Relaxed structures: Ag2CdSnSTe3

In Ag2CdSnSTe3, one Cd atom in 4 was replaced by Cu or Zn. All runs used one cell of 32 atoms, in which the atoms and the lattice relaxed.

Ag2CdSnSTe3 (Cm), relaxed in r2SCAN (our DFT code):
{"group": "Cm", "cell": {"a": 8.781, "b": 8.976, "c": 7.685, "beta": 124.19}, "sites": [["Ag", "4b", 0.4972, 0.2764, 0.0004], ["Cd", "2a", 0.476, 0, 0.4614], ["S", "2a", 0.1176, 0, 0.242], ["Sn", "2a", 0.003, 0, 0.4708], ["Te", "2a", 0.1187, 0.5, 0.2045], ["Te", "4b", 0.1164, 0.2471, 0.7318]]}

Ag2CdSnSTe3 (Cm), relaxed in PBEsol (our DFT code):
{"group": "Cm", "cell": {"a": 8.722, "b": 8.91, "c": 7.56, "beta": 124.55}, "sites": [["Ag", "4b", 0.4965, 0.2756, 0.0011], ["Cd", "2a", 0.4761, 0, 0.4607], ["S", "2a", 0.1175, 0, 0.2349], ["Sn", "2a", 0.0046, 0, 0.4709], ["Te", "2a", 0.1155, 0.5, 0.2], ["Te", "4b", 0.1179, 0.2493, 0.7371]]}

Ag2CdSnSTe3 (Cm), relaxed in HSE06 (our DFT code):
{"group": "Cm", "cell": {"a": 8.781, "b": 8.978, "c": 7.71, "beta": 123.99}, "sites": [["Ag", "4b", 0.4996, 0.2751, 0.9995], ["Cd", "2a", 0.4733, 0, 0.463], ["S", "2a", 0.1155, 0, 0.2437], ["Sn", "2a", 0.001, 0, 0.4705], ["Te", "2a", 0.1197, 0.5, 0.2091], ["Te", "4b", 0.1169, 0.246, 0.7289]]}

Ag2CdSnSTe3 (Cm), relaxed in HISS (our DFT code):
{"group": "Cm", "cell": {"a": 8.731, "b": 8.926, "c": 7.691, "beta": 123.87}, "sites": [["Ag", "4b", 0.0001, 0.2246, 0.9992], ["Cd", "2a", 0.4726, 0, 0.4627], ["S", "2a", 0.1158, 0, 0.2464], ["Sn", "2a", 0.0004, 0, 0.4706], ["Te", "2a", 0.1205, 0.5, 0.211], ["Te", "4b", 0.1164, 0.2457, 0.7269]]}

Ag2CdSnSTe3 (Cm), relaxed in LDA (CP2K):
{"group": "Cm", "cell": {"a": 8.662, "b": 8.844, "c": 7.518, "beta": 124.48}, "sites": [["Ag", "4b", 0.4962, 0.2766, 0.0017], ["Cd", "2a", 0.4778, 0, 0.4622], ["S", "2a", 0.117, 0, 0.2346], ["Sn", "2a", 0.0046, 0, 0.4697], ["Te", "2a", 0.1165, 0.5, 0.2003], ["Te", "4b", 0.1171, 0.2479, 0.7364]]}

Cu substituting for Cd in Ag2CdSnSTe3 (Cm), 1 in 4, relaxed in r2SCAN (our DFT code):
32
Lattice="0 8.8977 0 -8.5158 -4.4489 6.4039 8.6517 -4.4489 6.3994" pbc="T T T"
Ag 0.021 1.922 0.06
Ag 0.021 6.976 0.06
Te 0.138 4.449 1.295
S 0.143 0 1.664
Cu 2.044 0 2.949
Cd -2.17 4.449 2.944
Sn -1.916 0 3.016
Sn 2.304 4.449 3.056
Te 2.204 -2.081 4.527
Te 2.204 2.081 4.527
Te -2.072 -2.215 4.702
Te -2.072 2.215 4.702
Ag 0.173 -2.477 6.355
Ag 4.27 -1.998 6.353
Ag 4.27 1.998 6.353
Ag 0.173 2.477 6.355
Ag -4.209 -2.068 6.474
Ag -4.209 2.068 6.474
Te 4.516 -4.449 7.692
Te 0.183 0 7.701
Te -4.297 -4.449 7.878
S 0.023 -4.449 7.925
S -4.258 0 7.939
S 4.325 0 7.922
Cd 2.184 -4.449 9.337
Sn -1.969 -4.449 9.403
Cd -2.125 0 9.372
Sn 2.369 0 9.41
Te -1.997 -6.652 11.109
Te 2.291 -6.69 11.083
Te -1.997 -2.246 11.109
Te 2.291 -2.208 11.083

Cu substituting for Cd in Ag2CdSnSTe3 (Cm), 1 in 4, relaxed in PBEsol (our DFT code):
32
Lattice="0 8.827 0 -8.4772 -4.4135 6.2644 8.614 -4.4135 6.262" pbc="T T T"
Ag 0.015 1.918 0.064
Ag 0.015 6.909 0.064
Te 0.129 4.413 1.244
S 0.177 0 1.592
Sn -1.901 0 2.943
Cu 2.034 0 2.884
Cd -2.162 4.413 2.877
Sn 2.305 4.413 2.998
Te 2.191 -2.038 4.459
Te 2.191 2.038 4.459
Te -2.077 -2.214 4.63
Te -2.077 2.214 4.63
Ag 0.149 -2.437 6.216
Ag 4.256 -1.984 6.22
Ag 4.256 1.984 6.22
Ag 0.149 2.437 6.216
Ag -4.203 -2.055 6.342
Ag -4.203 2.055 6.342
Te 4.481 -4.413 7.488
Te 0.171 0 7.511
Te -4.291 -4.413 7.701
S 0.063 -4.413 7.694
S -4.215 0 7.728
S 4.331 0 7.707
Cd 2.178 -4.413 9.127
Sn -1.931 -4.413 9.194
Cd -2.116 0 9.169
Sn 2.371 0 9.208
Te -1.989 -6.616 10.902
Te 2.277 -6.615 10.878
Te -1.989 -2.211 10.902
Te 2.277 -2.212 10.878

Cu substituting for Cd in Ag2CdSnSTe3 (Cm), 1 in 4, relaxed in HSE06 (our DFT code):
32
Lattice="0 8.9187 0 -8.4957 -4.4593 6.4334 8.645 -4.4593 6.447" pbc="T T T"
Ag 0.022 1.95 0.059
Ag 0.022 6.969 0.059
Te 0.144 4.459 1.327
S 0.104 0 1.662
Sn -1.916 0 3.027
Cu 2.035 0 2.971
Cd -2.173 4.459 2.961
Sn 2.298 4.459 3.082
Te 2.209 -2.114 4.553
Te 2.209 2.114 4.553
Te -2.056 -2.209 4.703
Te -2.056 2.209 4.703
Ag 0.174 -2.473 6.402
Ag 4.282 -2.02 6.395
Ag 4.282 2.02 6.395
Ag 0.174 2.473 6.402
Ag -4.188 -2.078 6.505
Ag -4.188 2.078 6.505
Te 4.518 -4.459 7.776
Te 0.197 0 7.768
Te -4.254 -4.459 7.928
S 0.026 -4.459 7.995
S -4.257 0 7.998
S 4.318 0 7.983
Cd 2.181 -4.459 9.415
Cd -2.124 0 9.427
Sn -1.959 -4.459 9.457
Sn 2.375 0 9.465
Te -1.976 -6.659 11.148
Te 2.306 -6.72 11.135
Te -1.976 -2.26 11.148
Te 2.306 -2.199 11.135

Cu substituting for Cd in Ag2CdSnSTe3 (Cm), 1 in 4, relaxed in LDA (CP2K):
32
Lattice="0 8.7666 0 -8.4238 -4.3833 6.238 8.555 -4.3833 6.2293" pbc="T T T"
Ag 0.009 1.896 0.067
Ag 0.009 6.871 0.067
Te 0.134 4.383 1.239
S 0.171 0 1.588
Sn -1.889 0 2.924
Cu 2.017 0 2.871
Cd -2.141 4.383 2.873
Sn 2.294 4.383 2.971
Te 2.171 -2.039 4.429
Te 2.171 2.039 4.429
Te -2.066 -2.188 4.604
Te -2.066 2.188 4.604
Ag 0.145 -2.427 6.193
Ag 4.222 -1.965 6.196
Ag 4.222 1.965 6.196
Ag 0.145 2.427 6.193
Ag -4.179 -2.033 6.314
Ag -4.179 2.033 6.314
Te 4.45 -4.383 7.456
Te 0.172 0 7.479
Te -4.255 -4.383 7.67
S 0.059 -4.383 7.658
S -4.194 0 7.688
S 4.296 0 7.666
Sn -1.914 -4.383 9.144
Cd 2.167 -4.383 9.099
Cd -2.098 0 9.135
Sn 2.357 0 9.155
Te -1.984 -6.559 10.847
Te 2.255 -6.585 10.823
Te -1.984 -2.207 10.847
Te 2.255 -2.182 10.823

Zn substituting for Cd in Ag2CdSnSTe3 (Cm), 1 in 4, relaxed in r2SCAN (our DFT code):
32
Lattice="0 8.9048 0 -8.6349 -4.4524 6.3858 8.7644 -4.4524 6.3693" pbc="T T T"
Ag 0.022 1.931 0.034
Ag 0.022 6.974 0.034
Te 0.143 4.452 1.277
S 0.121 0 1.663
Cd -2.192 4.452 2.922
Sn -1.961 0 3.036
Zn 2.115 0 2.984
Sn 2.348 4.452 2.978
Te 2.218 -2.169 4.58
Te 2.218 2.169 4.58
Te -2.137 -2.221 4.68
Te -2.137 2.221 4.68
Ag 0.074 -2.464 6.35
Ag 4.361 -1.988 6.334
Ag 4.361 1.988 6.334
Ag 0.074 2.464 6.35
Ag -4.317 -2.046 6.422
Ag -4.317 2.046 6.422
Te 4.607 -4.452 7.659
Te 0.207 0 7.673
Te -4.282 -4.452 7.824
S 0.02 -4.452 7.903
S -4.3 0 7.91
S 4.391 0 7.895
Cd 2.228 -4.452 9.282
Cd -2.128 0 9.322
Sn -1.95 -4.452 9.403
Sn 2.418 0 9.367
Te 2.3 -6.695 11.023
Te 2.3 -2.21 11.023
Te -2.032 -6.667 11.068
Te -2.032 -2.238 11.068

Zn substituting for Cd in Ag2CdSnSTe3 (Cm), 1 in 4, relaxed in PBEsol (our DFT code):
32
Lattice="0 8.8482 0 -8.5848 -4.4241 6.2447 8.7176 -4.4241 6.2339" pbc="T T T"
Ag 0.014 1.932 0.041
Ag 0.014 6.916 0.041
Te 0.135 4.424 1.226
S 0.138 0 1.578
Zn 2.103 0 2.911
Cd -2.179 4.424 2.854
Sn 2.348 4.424 2.92
Sn -1.947 0 2.962
Te 2.198 -2.135 4.513
Te 2.198 2.135 4.513
Te -2.134 -2.223 4.608
Te -2.134 2.223 4.608
Ag 0.063 -2.437 6.213
Ag 4.334 -1.981 6.2
Ag 4.334 1.981 6.2
Ag 0.063 2.437 6.213
Ag -4.296 -2.037 6.29
Ag -4.296 2.037 6.29
Te 4.564 -4.424 7.458
Te 0.199 0 7.481
Te -4.258 -4.424 7.631
S 0.058 -4.424 7.682
S -4.246 0 7.697
S 4.394 0 7.682
Cd 2.221 -4.424 9.077
Cd -2.112 0 9.119
Sn -1.915 -4.424 9.198
Sn 2.419 0 9.168
Te 2.286 -6.633 10.821
Te 2.286 -2.215 10.821
Te -2.022 -6.643 10.863
Te -2.022 -2.206 10.863

Zn substituting for Cd in Ag2CdSnSTe3 (Cm), 1 in 4, relaxed in HSE06 (our DFT code):
32
Lattice="0 8.9096 0 -8.6366 -4.4548 6.4097 8.7797 -4.4548 6.4114" pbc="T T T"
Te 0.132 4.455 1.318
S 0.082 0 1.67
Cd -2.225 4.455 2.946
Sn -1.979 0 3.045
Zn 2.093 0 2.999
Sn 2.334 4.455 2.999
Te 2.244 -2.184 4.595
Te 2.244 2.184 4.595
Te -2.112 -2.211 4.684
Te -2.112 2.211 4.684
Ag -8.591 -2.498 6.436
Ag 0.104 -2.452 6.381
Ag -4.287 -2.051 6.44
Ag 4.403 -2.002 6.368
Ag 4.403 2.002 6.368
Ag -4.287 2.051 6.44
Ag -8.591 2.498 6.436
Ag 0.104 2.452 6.381
Te 4.604 -4.455 7.737
Te 0.204 0 7.741
Te -4.276 -4.455 7.87
S 0.002 -4.455 7.959
S -4.323 0 7.963
S 4.378 0 7.953
Cd 2.206 -4.455 9.349
Sn -1.964 -4.455 9.444
Cd -2.151 0 9.377
Sn 2.412 0 9.415
Te -2.006 -6.659 11.101
Te 2.333 -6.71 11.068
Te -2.006 -2.25 11.101
Te 2.333 -2.199 11.068

Zn substituting for Cd in Ag2CdSnSTe3 (Cm), 1 in 4, relaxed in HISS (our DFT code):
32
Lattice="0 8.857 0 -8.5845 -4.4285 6.4087 8.723 -4.4285 6.4052" pbc="T T T"
Te 0.131 4.429 1.328
S 0.077 0 1.687
Cd -2.214 4.429 2.944
Sn -1.966 0 3.045
Zn 2.077 0 2.998
Sn 2.316 4.429 2.996
Te 2.231 -2.175 4.579
Te 2.231 2.175 4.579
Te -2.097 -2.195 4.669
Te -2.097 2.195 4.669
Ag -8.537 -2.488 6.433
Ag 0.106 -2.441 6.377
Ag -4.259 -2.036 6.435
Ag 4.376 -1.988 6.364
Ag -4.259 2.036 6.435
Ag 4.376 1.988 6.364
Ag 0.106 2.441 6.377
Ag -8.537 2.488 6.433
Te 4.576 -4.429 7.746
Te 0.202 0 7.749
Te -4.253 -4.429 7.877
S -0.01 -4.429 7.972
S -4.306 0 7.975
S 4.342 0 7.963
Cd 2.186 -4.429 9.343
Sn -1.959 -4.429 9.439
Cd -2.144 0 9.371
Sn 2.392 0 9.41
Te 2.316 -6.674 11.048
Te 2.316 -2.183 11.048
Te -1.996 -6.617 11.082
Te -1.996 -2.24 11.082

Zn substituting for Cd in Ag2CdSnSTe3 (Cm), 1 in 4, relaxed in LDA (CP2K):
32
Lattice="0 8.7818 0 -8.5228 -4.3909 6.2168 8.6547 -4.3909 6.2061" pbc="T T T"
Ag 0.01 1.909 0.043
Ag 0.01 6.873 0.043
Te 0.14 4.391 1.223
S 0.141 0 1.574
Sn -1.93 0 2.944
Zn 2.088 0 2.9
Cd -2.156 4.391 2.852
Sn 2.335 4.391 2.898
Te 2.18 -2.127 4.482
Te 2.18 2.127 4.482
Te -2.122 -2.194 4.584
Te -2.122 2.194 4.584
Ag 0.063 -2.426 6.187
Ag 4.297 -1.957 6.177
Ag 4.297 1.957 6.177
Ag 0.063 2.426 6.187
Ag -4.269 -2.014 6.266
Ag -4.269 2.014 6.266
Te 4.537 -4.391 7.426
Te 0.203 0 7.452
Te -4.225 -4.391 7.604
S 0.055 -4.391 7.644
S 4.359 0 7.647
S -4.219 0 7.66
Cd 2.211 -4.391 9.046
Sn -1.896 -4.391 9.15
Cd -2.091 0 9.088
Sn 2.405 0 9.12
Te -2.011 -6.58 10.811
Te 2.267 -6.596 10.767
Te -2.011 -2.202 10.811
Te 2.267 -2.186 10.767
